Relaxed structures: PdPtCo2O4

Biaxial strain was applied to PdPtCo2O4 in the (010) plane. Positive strain is tensile. Indices refer to the conventional cell of the ordered crystal (C2/m). On the hexagonal axes of the simpler crystal in which Pd and Pt aren't told apart, (010) is of the type {11-20}. The atoms and the rest of the lattice relaxed, so that the only stress is the imposed one.

PdPtCo2O4 (C2/m), -2% biaxial strain in the (010) plane, relaxed in LDA (Quantum ESPRESSO):
{"group": "C2/m", "cell": {"a": 11.573, "b": 2.837, "c": 4.718, "beta": 97.82}, "sites": [["Co", "4i", 0.2499, 0.5, 0.2497], ["O", "4i", 0.169, 0.5, 0.5603], ["O", "4i", 0.1697, 0, 0.0604], ["Pd", "2a", 0, 0, 0], ["Pt", "2d", 0, 0.5, 0.5]]}

PdPtCo2O4 (C2/m), -1% biaxial strain in the (010) plane, relaxed in LDA (Quantum ESPRESSO):
{"group": "C2/m", "cell": {"a": 11.692, "b": 2.809, "c": 4.766, "beta": 97.82}, "sites": [["Co", "4i", 0.2499, 0.5, 0.2497], ["O", "4i", 0.1685, 0.5, 0.5582], ["O", "4i", 0.1694, 0, 0.0584], ["Pd", "2a", 0, 0, 0], ["Pt", "2d", 0, 0.5, 0.5]]}

PdPtCo2O4 (C2/m), +1% biaxial strain in the (010) plane, relaxed in LDA (Quantum ESPRESSO):
{"group": "C2/m", "cell": {"a": 11.928, "b": 2.76, "c": 4.862, "beta": 97.82}, "sites": [["Co", "4i", 0.25, 0.5, 0.2497], ["O", "4i", 0.1678, 0.5, 0.5543], ["O", "4i", 0.1692, 0, 0.055], ["Pd", "2a", 0, 0, 0], ["Pt", "2d", 0, 0.5, 0.5]]}

PdPtCo2O4 (C2/m), +2% biaxial strain in the (010) plane, relaxed in LDA (Quantum ESPRESSO):
{"group": "C2/m", "cell": {"a": 12.046, "b": 2.738, "c": 4.91, "beta": 97.82}, "sites": [["Co", "4i", 0.25, 0, 0.7504], ["O", "4i", 0.1675, 0.5, 0.5528], ["O", "4i", 0.1692, 0, 0.0536], ["Pd", "2a", 0, 0, 0], ["Pt", "2d", 0, 0.5, 0.5]]}

PdPtCo2O4 (C2/m), +2% biaxial strain in the (010) plane, other dimensions held, relaxed in LDA (Quantum ESPRESSO):
{"group": "C2/m", "cell": {"a": 12.046, "b": 2.783, "c": 4.91, "beta": 97.82}, "sites": [["Co", "4i", 0.25, 0, 0.7504], ["O", "4i", 0.1679, 0.5, 0.5543], ["O", "4i", 0.1697, 0, 0.0553], ["Pd", "2a", 0, 0, 0], ["Pt", "2d", 0, 0.5, 0.5]]}
